Relaxed structures: RuRh

The crystal structure of RuRh was changed from CuPt type to P-6m2 or CsCl type. The composition was held, and the atoms and the lattice relaxed within each structure's symmetry.

RuRh (P-6m2), relaxed in PBEsol (VASP):
{"group": "P-6m2", "cell": {"a": 2.688, "c": 4.282}, "sites": [["Rh", "1b", 0, 0, 0.5], ["Ru", "1e", "2/3", "1/3", 0]]}

RuRh (Pm-3m), spin-polarized, unstable to distortion according to a learned potential, relaxed in PBEsol (VASP):
{"group": "Pm-3m", "cell": {"a": 3.024}, "sites": [["Rh", "1b", 0.5, 0.5, 0.5], ["Ru", "1a", 0, 0, 0]]}
